Tetragonal Ce3ZnN from first principles

This crystal was built from La3ZnN (P4/mmm) by replacing La by Ce.

Method
The geometry is from PBEsol (VASP, 520 eV cutoff) under symmetry constraints. Values from the machine-learned potential SevenNet-0, r2SCAN (VASP) and SCAN+rVV10 (VASP) follow a separate relaxation.

Computing times, on virtual CPUs of a shared AMD EPYC server
Method | k-points | One run
PBEsol (VASP) | 9×9×4 | 3 min on 1 CPU
r2SCAN (VASP) | 9×9×4 | 1.7 min on 8 CPUs
SCAN+rVV10 (VASP) | 9×9×4 | 4 min on 8 CPUs
SevenNet-0 | n/a | under 1 s on 1 CPU
One run is the wall time to compute the 5-atom cell from scratch, at fixed geometry with those k-points, plus any analysis of its bands, orbitals and charges, which differs between methods.

SCAN+rVV10 is the meta-GGA SCAN with nonlocal correlation for dispersion forces. The density of states is a broadened average over interpolated bands, and can be 20% or more from the value at the Fermi level itself.

Properties
Property | Method and value
Formation energy (eV/atom) | PBEsol gives −0.666, SevenNet-0 gives −0.674, r2SCAN gives −0.735, SCAN+rVV10 gives −0.746
Volume per atom (Å³) | PBEsol gives 20.27, SevenNet-0 gives 20.84, r2SCAN gives 21.17, SCAN+rVV10 gives 20.66
Bulk modulus (GPa) | PBEsol gives 75, SevenNet-0 gives 67
Density of states at E_F (states/eV per atom) | PBEsol gives 2.25, r2SCAN gives 1.77, SCAN+rVV10 gives 1.65
Shear modulus (GPa) | PBEsol gives 35, SevenNet-0 gives 33
Debye temperature from elasticity (K) | PBEsol gives 253, SevenNet-0 gives 247
Highest phonon at Γ (cm⁻¹) | PBEsol gives 432, SevenNet-0 gives 432

It has no band gap in PBEsol, and the states at the Fermi level are mainly Ce f.

Stability
At 0 K, PBEsol finds no imaginary vibration at the zone centre, though SevenNet-0 finds a vibration that is very soft or unstable.

Structure
The crystal is tetragonal (P4/mmm). Its primitive cell in extended XYZ format, in Å:
5
Lattice="3.6076 0 0 0 3.6076 0 0 0 7.7875" pbc="T T T"
N 1.804 1.804 0
Zn 0 0 3.894
Ce 0 0 0
Ce 1.804 1.804 2.27
Ce 1.804 1.804 5.517